Relaxed structures: Ge2SnF8

In Ge2SnF8, one F atom in 24 (site 3 of 3) was replaced by H, O or S. All runs used one cell of 33 atoms, in which the atoms and the lattice relaxed.

Ge2SnF8 (C2/m), relaxed in rVV10:
{"group": "C2/m", "cell": {"a": 9.652, "b": 7.338, "c": 5.009, "beta": 107.2}, "sites": [["F", "4i", 0.0994, 0.5, 0.8774], ["F", "4i", 0.1271, 0, 0.7457], ["F", "8j", 0.1281, 0.1935, 0.235], ["Ge", "4i", 0.1489, 0.5, 0.2797], ["Sn", "2a", 0, 0, 0]]}

H substituting for F (site 3 of 3) in Ge2SnF8 (C2/m), 1 in 24, relaxed in r2SCAN+rVV10:
33
Lattice="0.6858 7.1056 -0.6344 -6.3109 -4.5982 4.9138 8.1137 0.3492 5.1117" pbc="T T T"
F 1.624 5.636 0.372
Ge 1.351 3.694 1.14
F 0.738 1.299 1.29
F -3.993 2.768 3.122
Ge -1.932 2.843 3.056
F 3.038 2.134 3.369
F 5.345 3.628 3.387
Ge 2.345 -0.199 3.533
F -1.969 -1.769 3.567
F 0.341 -0.401 3.571
F 2.854 4.905 3.6
F -2.189 0.937 3.711
F 0.263 2.458 4.131
F -4.936 -1.428 4.264
F 4.594 -0.514 4.597
Sn 3.79 3.447 4.593
Sn -1.263 -0.505 4.84
F -2.046 3.357 4.798
Sn -6.275 -4.586 4.929
F 7.218 4.365 5.122
F 2.202 0.291 5.274
F 4.67 1.977 5.621
F -0.39 -2.176 5.734
Ge 0.145 3.133 5.818
F 2.177 3.259 5.782
F -2.999 -0.878 5.911
F 4.455 4.754 5.87
H -0.689 0.542 6.033
Ge 4.465 -0.01 6.325
F 6.53 0.151 6.269
F 1.866 1.56 8.131
Ge 1.249 -0.805 8.362
F 0.926 -2.759 9.054

H substituting for F (site 3 of 3) in Ge2SnF8 (C2/m), 1 in 24, relaxed in rVV10:
33
Lattice="0.4679 7.2499 -0.3886 -6.4912 -4.3092 4.9296 8.1947 0.2546 4.8664" pbc="T T T"
F 1.503 5.826 0.657
F 0.766 1.395 1.247
Ge 1.271 3.669 1.227
Ge -2.235 3.185 3.241
F 5.176 3.807 3.336
F 2.822 2.203 3.421
F -4.386 3.189 3.354
Ge 2.283 -0.059 3.459
F -2.145 -1.694 3.62
F 0.191 -0.202 3.585
F 2.612 5.013 3.552
F -2.444 1.093 3.679
F -0.007 2.909 4.064
F -5.202 -0.951 4.219
F 4.546 -0.297 4.283
Sn -5.995 2.936 4.552
Sn 3.635 3.608 4.598
Sn -1.444 -0.308 4.854
F -2.302 3.473 5.13
F 7.201 4.162 5.184
F 2.211 0.228 5.353
F 4.61 2.191 5.656
F -0.491 -1.95 5.842
F 2.032 3.455 5.835
F 4.369 5.012 5.83
Ge -0.102 3.356 5.91
F -3.186 -0.686 5.95
H -0.846 0.813 6.003
Ge 4.422 -0.006 6.147
F 6.614 0.026 6.06
F 1.51 1.782 8.167
Ge 0.995 -0.475 8.287
F 0.737 -2.642 8.757

O substituting for F (site 3 of 3) in Ge2SnF8 (C2/m), 1 in 24, spin-polarized, relaxed in r2SCAN+rVV10:
33
Lattice="-0.5599 7.0271 0.4951 -5.6571 -2.6611 4.4389 7.9726 -0.3045 5.076" pbc="T T T"
Sn -0.556 6.963 0.519
F 0.98 1.364 1.012
F -1.532 0.131 1.25
Ge 0.675 3.35 1.633
F 0.211 5.664 1.753
Ge 2.328 0.242 3.544
F -1.996 1.775 3.594
Ge -2.57 4.203 3.594
F 0.311 0.223 3.658
F -2.189 -0.947 3.838
F -4.559 4.103 3.817
F 2.351 5.005 3.936
F 4.546 3.367 4.016
F 2.007 2.254 4.203
F -4.855 1.134 4.305
F -0.334 4.346 4.503
F 4.576 0.528 4.623
Sn -1.255 0.527 4.916
Sn 2.988 3.662 5.197
F 2.259 -0.182 5.331
F -2.513 3.69 5.449
F 6.448 2.772 5.676
F -0.616 -0.95 6.038
F -2.939 0.647 6.02
O -0.329 1.928 5.957
Ge -0.583 3.646 6.122
F 3.939 5.051 6.239
Ge 4.305 0.098 6.36
F 1.363 3.958 6.376
F 3.59 2.328 6.483
F 1.695 -1.697 8.274
Ge 0.985 0.542 8.348
F 0.828 2.592 8.993

O substituting for F (site 3 of 3) in Ge2SnF8 (C2/m), 1 in 24, spin-polarized, relaxed in rVV10:
33
Lattice="-0.3859 7.192 0.308 -6.0626 -3.0285 4.6455 8.0914 -0.2212 4.8106" pbc="T T T"
F 1.009 1.388 1.054
F -1.572 0.159 1.262
Ge 0.818 3.551 1.47
F 0.416 5.801 1.514
Ge 2.283 0.118 3.47
Ge -2.727 4.006 3.517
F 0.167 0.086 3.609
F -2.223 1.688 3.6
F 2.344 5.07 3.742
F -2.38 -1.109 3.787
F 4.634 3.395 3.768
F -4.817 3.988 3.779
F 2.019 2.274 3.967
F -5.152 0.782 4.216
F -0.452 4.084 4.234
F 4.484 0.35 4.326
Sn 8.074 -0.227 4.823
Sn -1.407 0.35 4.895
Sn 3.061 3.67 4.975
F 2.207 -0.162 5.378
F 6.71 3.149 5.498
F -2.631 3.667 5.497
F -0.69 -1.169 6.013
F -3.1 0.45 6.022
O -0.414 1.769 5.96
Ge -0.618 3.557 6.003
F 4.06 5.048 6.054
Ge 4.31 0.076 6.2
F 1.412 3.926 6.179
F 3.749 2.293 6.259
F 1.296 -1.853 8.242
Ge 0.765 0.347 8.227
F 0.651 2.554 8.688

S substituting for F (site 3 of 3) in Ge2SnF8 (C2/m), 1 in 24, spin-polarized, relaxed in r2SCAN+rVV10:
33
Lattice="0.5083 7.0702 -0.573 -6.1835 -4.3992 5.1004 8.0291 0.1837 5.2771" pbc="T T T"
Sn 0.078 0.031 0.1
F 1.619 5.71 0.508
Ge 1.256 3.651 1.16
F -1.445 -0.095 1.326
F 0.898 1.395 1.258
Ge -2.076 2.943 3.091
F -4.027 3.006 3.368
F -1.988 -1.672 3.678
Ge 2.392 -0.325 3.699
F 2.789 1.876 3.672
F 5.105 3.288 3.654
F 2.641 4.651 3.732
F 0.366 -0.258 3.756
F -2.243 1.04 3.802
F 0.192 2.69 4.074
F -4.926 -1.131 4.441
Sn 3.539 3.269 4.838
F 4.716 -0.534 4.851
Sn -1.293 -0.379 4.945
F -2.008 3.404 4.938
F 6.963 4.146 5.336
F 2.35 -0.027 5.536
F -0.37 -2.007 5.841
Ge -0.127 3.149 5.765
F 4.394 1.905 6.005
F 1.88 3.156 5.995
F -2.975 -0.871 6.077
F 4.188 4.649 6.057
Ge 4.317 -0.179 6.565
S -0.564 1.054 6.688
F 1.876 1.515 8.647
Ge 1.145 -0.777 8.748
F 0.972 -2.78 9.447
